Relaxed structures: Hf2Zr3NbN6

The amount of Ta in Hf2Zr3NbN6 was varied, by putting it in place of one Zr atom (site 3 of 3) in cells of 36 and 24 atoms. In each cell the atoms and the lattice relaxed.

Ta substituting for Zr (site 3 of 3) in Hf2Zr3NbN6 (P3m1), 11.1% Ta, relaxed in PBEsol:
{"group": "P31m", "cell": {"a": 5.372, "c": 16.331}, "sites": [["Hf", "1a", 0, 0, 0.0838], ["Hf", "2b", "1/3", "2/3", 0.0837], ["Hf", "3c", 0, 0.3347, 0.5841], ["N", "3c", 0, 0.6665, 0.997], ["N", "3c", 0, 0.6666, 0.1641], ["N", "3c", 0, 0.6668, 0.5025], ["N", "3c", 0, 0.667, 0.333], ["N", "3c", 0, 0.674, 0.6675], ["N", "3c", 0, 0.6762, 0.8358], ["Nb", "3c", 0, 0.3338, 0.9167], ["Ta", "1a", 0, 0, 0.7486], ["Zr", "1a", 0, 0, 0.4177], ["Zr", "2b", "1/3", "2/3", 0.4174], ["Zr", "2b", "1/3", "2/3", 0.7498], ["Zr", "3c", 0, 0.3334, 0.2488]]}

Ta substituting for Zr (site 3 of 3) in Hf2Zr3NbN6 (P3m1), 16.7% Ta, relaxed in PBEsol:
24
Lattice="2.68 0 1.5473 -2.68 0 1.5473 0 -32.6957 0" pbc="T T T"
Zr 0 -28.639 0
Hf 0 -23.148 0
Nb 0 -17.695 0
Zr 0 -12.278 0
Hf 0 -6.816 0
Nb 0 -1.372 0
Hf 0.893 -31.343 1.547
N -0.893 -30.025 1.547
N -0.893 -27.265 1.547
Zr 0.893 -25.884 1.547
N -0.893 -24.494 1.547
N -0.893 -21.806 1.547
Zr 0.893 -20.443 1.547
N -0.893 -18.994 1.547
N -0.893 -16.379 1.547
Hf 0.893 -14.962 1.547
N -0.893 -13.658 1.547
N -0.893 -10.889 1.547
Zr 0.893 -9.501 1.547
N -0.893 -8.116 1.547
N -0.893 -5.385 1.547
Ta 0.893 -4.091 1.547
N -0.893 -2.751 1.547
N -0.893 -0.068 1.547
